Relaxed structures: Al6As2PSb3

In Al6As2PSb3, every Al atom was replaced by Ga or In. Each began in the structure of Al6As2PSb3, and the atoms and the lattice relaxed within its symmetry.

Ga6As2PSb3 (P31m), held on the lattice of Al6As2PSb3, relaxed in PBE:
{"group": "P31m", "cell": {"a": 7.25, "c": 6.906}, "sites": [["As", "2b", "1/3", "2/3", 0.6255], ["Ga", "1a", 0, 0, 0.972], ["Ga", "2b", "1/3", "2/3", 0.9864], ["Ga", "3c", 0, 0.3236, 0.5163], ["P", "1a", 0, 0, 0.6247], ["Sb", "3c", 0, 0.3299, 0.1267]]}
